Computed properties of ZrTi3N2 (Amm2)

ZrTi3N2 was derived from HfTi3N2 (Amm2; itself made from Ti2N by substitution) by replacing Hf by Zr.

PBEsol: plane-wave DFT, gave the structure
PET-OMat-S: machine-learned potential, relaxed for itself

Computing times, on virtual CPUs of a shared Intel Xeon (Granite Rapids) server
Method | k-points | One run
PBEsol | 11×7×7 | 46 s on 1 CPU
r2SCAN | 11×7×7 | 52 s on 1 CPU
PET-OMat-S | n/a | under 1 s on 1 CPU
One run is the wall time to compute the 6-atom cell from scratch, at fixed geometry with those k-points, plus any analysis of its bands, orbitals and charges, which differs between methods.

The plasma energy is the unscreened one, from the bands' slopes on the Fermi surface, which was sampled on a fine grid of its own, and not on the k-mesh. It is not the plasmon's energy, which is shifted by transitions between bands. Among metals that have been measured, Drude fits to optical data mostly come within 10% of such values for simple and noble metals. They are up to about 40% lower for transition metals and their compounds, and lower still for strongly correlated ones. The mean over directions is a root mean square. The resistivity is only the part that phonons cause in a perfect, ordered crystal, by the Boltzmann equation with harmonic phonons and no thermal expansion. In tests, half of 39 compounds measured 1.2 to 2 times PBEsol's, in part from their defects. A third measured more, carbides often several times as much, and a few somewhat less. The mean over directions is the inverse of the mean conductivity, and is near a polycrystal's value.

The crystal is orthorhombic (Amm2). Its primitive cell in fractional coordinates:
a, b, c = 3.074, 5.03, 5.03 Å; α, β, γ = 87.35°, 90°, 90°
N 0.5 0.5107 0.5107
N 0 0.9848 0.9848
Ti 0.5 0.7959 0.7959
Ti 0 0.7018 0.3002
Ti 0 0.3002 0.7018
Zr 0.5 0.2065 0.2065

Formation energy (eV/atom): PBEsol gives −1.410, PET-OMat-S gives −1.311
Volume per atom (Å³): PBEsol gives 12.95, PET-OMat-S gives 13.40
Resistivity from phonons at 300 K (mean over directions), in μΩ cm: PBEsol gives 27.6
Drude plasma energy (mean over directions), in eV: PBEsol gives 3.66

It has no band gap in PBEsol, and the states at the Fermi level are mainly Ti d.

At 0 K, PBEsol finds no imaginary vibration in a supercell of 72 atoms, though PET-OMat-S finds it unstable, with imaginary vibration at the zone centre (down to 44i cm⁻¹).